Relaxed structures: Se

Hydrostatic pressure was applied to Se. The atoms and the lattice relaxed at each pressure.

Se (P3121), at 2 GPa, relaxed in r2SCAN+D3(BJ) (VASP) (doubtful: two programs disagree under rev-vdW-DF2):
{"group": "P3_121", "cell": {"a": 4.085, "c": 5.069}, "sites": [["Se", "3a", 0, 0.2405, "2/3"]]}

Se (P3121), at 2 GPa, relaxed in rev-vdW-DF2 (VASP) (doubtful: two programs disagree under rev-vdW-DF2):
{"group": "P3_121", "cell": {"a": 3.966, "c": 5.184}, "sites": [["Se", "3a", 0, 0.2575, "2/3"]]}

Se (P3121), at 2 GPa, relaxed in LDA (GPAW):
{"group": "P3_121", "cell": {"a": 3.833, "c": 5.13}, "sites": [["Se", "3a", 0, 0.2657, "2/3"]]}

Se (P3121), at 2 GPa, relaxed in r2SCAN+rVV10 (VASP):
{"group": "P3_121", "cell": {"a": 4.08, "c": 5.084}, "sites": [["Se", "3a", 0, 0.2413, "2/3"]]}

Se (P3121), at 4 GPa, relaxed in r2SCAN+D3(BJ) (VASP) (doubtful: two programs disagree under rev-vdW-DF2):
{"group": "P3_121", "cell": {"a": 3.952, "c": 5.095}, "sites": [["Se", "3a", 0, 0.2492, "2/3"]]}

Se (P3121), at 4 GPa, relaxed in rev-vdW-DF2 (VASP) (doubtful: two programs disagree under rev-vdW-DF2):
{"group": "P3_121", "cell": {"a": 3.874, "c": 5.19}, "sites": [["Se", "3a", 0, 0.2649, "2/3"]]}

Se (P3121), at 4 GPa, relaxed in LDA (GPAW):
{"group": "P3_121", "cell": {"a": 3.766, "c": 5.13}, "sites": [["Se", "3a", 0, 0.2717, "2/3"]]}

Se (P3121), at 4 GPa, relaxed in r2SCAN+rVV10 (VASP):
{"group": "P3_121", "cell": {"a": 3.954, "c": 5.109}, "sites": [["Se", "3a", 0, 0.2496, "2/3"]]}

Se (P3121), at 6 GPa, relaxed in r2SCAN+D3(BJ) (VASP) (doubtful: two programs disagree under rev-vdW-DF2):
{"group": "P3_121", "cell": {"a": 3.861, "c": 5.11}, "sites": [["Se", "3a", 0, 0.2559, "2/3"]]}

Se (P3121), at 6 GPa, relaxed in rev-vdW-DF2 (VASP) (doubtful: two programs disagree under rev-vdW-DF2):
{"group": "P3_121", "cell": {"a": 3.806, "c": 5.191}, "sites": [["Se", "3a", 0, 0.2705, "2/3"]]}

Se (P3121), at 6 GPa, relaxed in LDA (GPAW):
{"group": "P3_121", "cell": {"a": 3.712, "c": 5.127}, "sites": [["Se", "3a", 0, 0.2764, "2/3"]]}

Se (P3121), at 6 GPa, relaxed in r2SCAN+rVV10 (VASP):
{"group": "P3_121", "cell": {"a": 3.865, "c": 5.122}, "sites": [["Se", "3a", 0, 0.256, "2/3"]]}
